Relaxed structures: SnGe2STe2

In SnGe2STe2, one Ge atom in 8 (next to 3 S and 3 Te) was replaced by Al or Pb. All runs used one cell of 24 atoms, in which the atoms and the lattice relaxed.

SnGe2STe2 (P3m1), relaxed in PBEsol (VASP):
{"group": "P3m1", "cell": {"a": 4.128, "c": 10.405}, "sites": [["Ge", "1b", "1/3", "2/3", 0.6603], ["Ge", "1c", "2/3", "1/3", 0.0013], ["S", "1b", "1/3", "2/3", 0.1697], ["Sn", "1a", 0, 0, 0.2975], ["Te", "1a", 0, 0, 0.8558], ["Te", "1c", "2/3", "1/3", 0.5154]]}

SnGe2STe2 (P3m1), relaxed in N12 (VASP):
{"group": "P3m1", "cell": {"a": 4.114, "c": 10.857}, "sites": [["Ge", "1b", "1/3", "2/3", 0.6549], ["Ge", "1c", "2/3", "1/3", 0.9929], ["S", "1b", "1/3", "2/3", 0.1782], ["Sn", "1a", 0, 0, 0.2948], ["Te", "1a", 0, 0, 0.8581], ["Te", "1c", "2/3", "1/3", 0.5212]]}

Al substituting for Ge (next to 3 S and 3 Te) in SnGe2STe2 (P3m1), 1 in 8, relaxed in r2SCAN (VASP):
{"group": "P3m1", "cell": {"a": 8.392, "c": 10.569}, "sites": [["Al", "1a", 0, 0, 0.043], ["Ge", "1b", "1/3", "2/3", 0.7063], ["Ge", "3d", 0.0006, 0.5003, 0.9913], ["Ge", "3d", 0.3319, 0.1659, 0.6524], ["S", "1b", "1/3", "2/3", 0.1679], ["S", "3d", 0.2853, 0.1427, 0.1526], ["Sn", "1c", "2/3", "1/3", 0.3428], ["Sn", "3d", 0.1677, 0.3353, 0.2912], ["Te", "1a", 0, 0, 0.5138], ["Te", "1c", "2/3", "1/3", 0.854], ["Te", "3d", 0.0021, 0.5011, 0.5143], ["Te", "3d", 0.1637, 0.3274, 0.8556]]}

Al substituting for Ge (next to 3 S and 3 Te) in SnGe2STe2 (P3m1), 1 in 8, relaxed in PBEsol (VASP):
{"group": "P3m1", "cell": {"a": 8.277, "c": 10.192}, "sites": [["Al", "1a", 0, 0, 0.0309], ["Ge", "1b", "1/3", "2/3", 0.6862], ["Ge", "3d", 0.0015, 0.5008, 0.0029], ["Ge", "3d", 0.3324, 0.1662, 0.6621], ["S", "1b", "1/3", "2/3", 0.1609], ["S", "3d", 0.2939, 0.1469, 0.1509], ["Sn", "1c", "2/3", "1/3", 0.3167], ["Sn", "3d", 0.1677, 0.3354, 0.2978], ["Te", "1a", 0, 0, 0.5117], ["Te", "1c", "2/3", "1/3", 0.854], ["Te", "3d", 0, 0.5, 0.5108], ["Te", "3d", 0.163, 0.326, 0.8553]]}

Al substituting for Ge (next to 3 S and 3 Te) in SnGe2STe2 (P3m1), 1 in 8, relaxed in N12 (VASP):
{"group": "P3m1", "cell": {"a": 8.263, "c": 10.554}, "sites": [["Al", "1a", 0, 0, 0.0412], ["Ge", "1b", "1/3", "2/3", 0.7121], ["Ge", "3d", 0.0007, 0.5003, 0.9899], ["Ge", "3d", 0.3317, 0.1659, 0.6525], ["S", "1b", "1/3", "2/3", 0.1636], ["S", "3d", 0.2858, 0.1429, 0.1485], ["Sn", "1c", "2/3", "1/3", 0.3531], ["Sn", "3d", 0.1672, 0.3344, 0.2878], ["Te", "1a", 0, 0, 0.513], ["Te", "1c", "2/3", "1/3", 0.8512], ["Te", "3d", 0.0088, 0.5044, 0.5189], ["Te", "3d", 0.1599, 0.3199, 0.8578]]}

Pb substituting for Ge (next to 3 S and 3 Te) in SnGe2STe2 (P3m1), 1 in 8, relaxed in r2SCAN (VASP):
{"group": "P3m1", "cell": {"a": 8.371, "c": 11.094}, "sites": [["Ge", "1b", "1/3", "2/3", 0.6535], ["Ge", "3d", 0.0059, 0.5029, 0.9825], ["Ge", "3d", 0.3341, 0.167, 0.6509], ["Pb", "1a", 0, 0, 0.0105], ["S", "1b", "1/3", "2/3", 0.1827], ["S", "3d", 0.3318, 0.1659, 0.1888], ["Sn", "1c", "2/3", "1/3", 0.2998], ["Sn", "3d", 0.169, 0.3381, 0.3015], ["Te", "1a", 0, 0, 0.521], ["Te", "1c", "2/3", "1/3", 0.8551], ["Te", "3d", 0.1724, 0.3449, 0.8481], ["Te", "3d", 0.5007, 0.0014, 0.5205]]}

Pb substituting for Ge (next to 3 S and 3 Te) in SnGe2STe2 (P3m1), 1 in 8, relaxed in PBEsol (VASP):
{"group": "P3m1", "cell": {"a": 8.33, "c": 10.478}, "sites": [["Ge", "1b", "1/3", "2/3", 0.6592], ["Ge", "3d", 0.0028, 0.5014, 0.9967], ["Ge", "3d", 0.3338, 0.1669, 0.6576], ["Pb", "1a", 0, 0, 0.0118], ["S", "1b", "1/3", "2/3", 0.1698], ["S", "3d", 0.3395, 0.1698, 0.1781], ["Sn", "1c", "2/3", "1/3", 0.3051], ["Sn", "3d", 0.169, 0.338, 0.3009], ["Te", "1a", 0, 0, 0.5151], ["Te", "1c", "2/3", "1/3", 0.8549], ["Te", "3d", 0.174, 0.348, 0.8464], ["Te", "3d", 0.5003, 0.0006, 0.5151]]}

Pb substituting for Ge (next to 3 S and 3 Te) in SnGe2STe2 (P3m1), 1 in 8, relaxed in N12 (VASP):
{"group": "P3m1", "cell": {"a": 8.301, "c": 10.948}, "sites": [["Ge", "1b", "1/3", "2/3", 0.6545], ["Ge", "3d", 0.0056, 0.5028, 0.9845], ["Ge", "3d", 0.3341, 0.1671, 0.652], ["Pb", "1a", 0, 0, 0.0087], ["S", "1b", "1/3", "2/3", 0.1801], ["S", "3d", 0.3327, 0.1663, 0.1879], ["Sn", "1c", "2/3", "1/3", 0.3], ["Sn", "3d", 0.1691, 0.3383, 0.3004], ["Te", "1a", 0, 0, 0.5212], ["Te", "1c", "2/3", "1/3", 0.8552], ["Te", "3d", 0.1737, 0.3473, 0.8475], ["Te", "3d", 0.5008, 0.0016, 0.5211]]}
